Crystal record: ScYAsN3 (P3m1)

ScYAsN3 was modelled from InGaAlN3 (P3m1; itself made from AlN by substitution) by replacing In by Sc, then replacing Ga by Y, then replacing Al by As.

How was it computed?
Structure relaxed by PBEsol in our DFT code. Also run on that structure: the hybrid HSE03 (VASP). Relaxed separately: the machine-learned potential MACE-MPA-0.

Computing times, on virtual CPUs of a shared Intel Xeon (Granite Rapids) server
Method | k-points | One run
PBEsol (our DFT code) | 9×9×3 | 22 s on 1 CPU
HSE03 (VASP) | 5×5×2 | not given
MACE-MPA-0 | n/a | under 1 s on 1 CPU
One run is the wall time to compute the 6-atom cell from scratch, at fixed geometry with those k-points, plus any analysis of its bands, orbitals and charges, which differs between methods.

A machine-learned potential finds that this structure, once disturbed, distorts and gains at least 90 meV per atom.

What does the calculation predict?
Band gap (eV): PBEsol gives 0.86, HSE03 gives 1.23
Formation energy (eV/atom): PBEsol gives −0.860, MACE-MPA-0 gives −0.823
Volume per atom (Å³): PBEsol gives 14.64, MACE-MPA-0 gives 15.31
Bulk modulus (GPa): PBEsol gives 121
Harmonic-mean electron mass (m_e): PBEsol gives 0.556
Shear modulus (GPa): PBEsol gives 17

In PBEsol the gap is direct; the valence edge is mainly N p and Y d; the conduction edge is mainly Sc d.

What is known of its stability?
At 0 K, PBEsol finds no imaginary vibration at the zone centre, though MACE-MPA-0 finds it unstable, with imaginary vibration at the zone centre (down to 208i cm⁻¹).

Where are the atoms?
The crystal is trigonal (P3m1). Its primitive cell in POSCAR format:
ScYAsN3
1.0
3.6534 0 0
-1.8267 3.164 0
0 0 7.6012
N As Y Sc
3 1 1 1
Direct
0.6667 0.3333 0.9755
0.3333 0.6667 0.5677
0 0 0.2394
0 0 0.9936
0.6667 0.3333 0.6717
0.3333 0.6667 0.3021

Y has 4 N at 2.25 to 2.31 Å; Sc has 4 N at 2.02 to 2.16 Å; As has 4 N at 1.87 to 2.11 Å.